Relaxed structures: SO2

Hydrostatic pressure was applied to SO2. The atoms and the lattice relaxed at each pressure.

SO2 (Aea2), relaxed in HSE06+D3 (VASP):
{"group": "Aea2", "cell": {"a": 6.099, "b": 5.954, "c": 6.276}, "sites": [["O", "8b", 0.1358, 0.3509, 0.3819], ["S", "4a", 0, 0, 0.0002]]}

SO2 (Aea2), relaxed in r2SCAN+D3(BJ) (VASP):
{"group": "Aea2", "cell": {"a": 5.851, "b": 5.779, "c": 5.989}, "sites": [["O", "8b", 0.1435, 0.3464, 0.3791], ["S", "4a", 0, 0, 0.0058]]}

SO2 (Aea2), relaxed in LDA (SIESTA):
{"group": "Aea2", "cell": {"a": 5.538, "b": 5.436, "c": 5.532}, "sites": [["O", "8b", 0.1527, 0.3331, 0.3735], ["S", "4a", 0, 0, 0.017]]}

SO2 (Aea2), at 1.5 GPa, relaxed in HSE06+D3 (VASP):
{"group": "Aea2", "cell": {"a": 5.856, "b": 5.722, "c": 5.914}, "sites": [["O", "8b", 0.141, 0.3454, 0.3791], ["S", "4a", 0, 0, 0.0058]]}

SO2 (Aea2), at 1.5 GPa, relaxed in rev-vdW-DF2 (VASP):
{"group": "Aea2", "cell": {"a": 5.76, "b": 5.613, "c": 5.78}, "sites": [["O", "8b", 0.1454, 0.3398, 0.3766], ["S", "4a", 0, 0, 0.0108]]}

SO2 (Aea2), at 1.5 GPa, relaxed in r2SCAN+D3(BJ) (VASP):
{"group": "Aea2", "cell": {"a": 5.703, "b": 5.622, "c": 5.759}, "sites": [["O", "8b", 0.1464, 0.3422, 0.3771], ["S", "4a", 0, 0, 0.0098]]}

SO2 (Aea2), at 1.5 GPa, relaxed in LDA (SIESTA):
{"group": "Aea2", "cell": {"a": 5.46, "b": 5.361, "c": 5.432}, "sites": [["O", "8b", 0.154, 0.3308, 0.3723], ["S", "4a", 0, 0, 0.0194]]}

SO2 (Aea2), at 3 GPa, relaxed in HSE06+D3 (VASP):
{"group": "Aea2", "cell": {"a": 5.717, "b": 5.593, "c": 5.73}, "sites": [["O", "8b", 0.1441, 0.3423, 0.3775], ["S", "4a", 0, 0, 0.009]]}

SO2 (Aea2), at 3 GPa, relaxed in rev-vdW-DF2 (VASP):
{"group": "Aea2", "cell": {"a": 5.644, "b": 5.51, "c": 5.635}, "sites": [["O", "8b", 0.148, 0.3372, 0.3751], ["S", "4a", 0, 0, 0.0137]]}

SO2 (Aea2), at 3 GPa, relaxed in r2SCAN+D3(BJ) (VASP):
{"group": "Aea2", "cell": {"a": 5.601, "b": 5.522, "c": 5.623}, "sites": [["O", "8b", 0.1484, 0.3394, 0.3758], ["S", "4a", 0, 0, 0.0124]]}

SO2 (Aea2), at 3 GPa, relaxed in LDA (SIESTA):
{"group": "Aea2", "cell": {"a": 5.396, "b": 5.303, "c": 5.356}, "sites": [["O", "8b", 0.1552, 0.329, 0.3713], ["S", "4a", 0, 0, 0.0213]]}

SO2 (Aea2), at 6 GPa, relaxed in HSE06+D3 (VASP):
{"group": "Aea2", "cell": {"a": 5.534, "b": 5.428, "c": 5.513}, "sites": [["O", "8b", 0.1485, 0.3384, 0.3753], ["S", "4a", 0, 0, 0.0133]]}

SO2 (Aea2), at 6 GPa, relaxed in rev-vdW-DF2 (VASP):
{"group": "Aea2", "cell": {"a": 5.489, "b": 5.37, "c": 5.45}, "sites": [["O", "8b", 0.1514, 0.3335, 0.3731], ["S", "4a", 0, 0, 0.0177]]}

SO2 (Aea2), at 6 GPa, relaxed in r2SCAN+D3(BJ) (VASP):
{"group": "Aea2", "cell": {"a": 5.465, "b": 5.388, "c": 5.445}, "sites": [["O", "8b", 0.1514, 0.3359, 0.3739], ["S", "4a", 0, 0, 0.0162]]}

SO2 (Aea2), at 6 GPa, relaxed in LDA (SIESTA):
{"group": "Aea2", "cell": {"a": 5.296, "b": 5.213, "c": 5.238}, "sites": [["O", "8b", 0.1573, 0.3265, 0.3698], ["S", "4a", 0, 0, 0.0245]]}
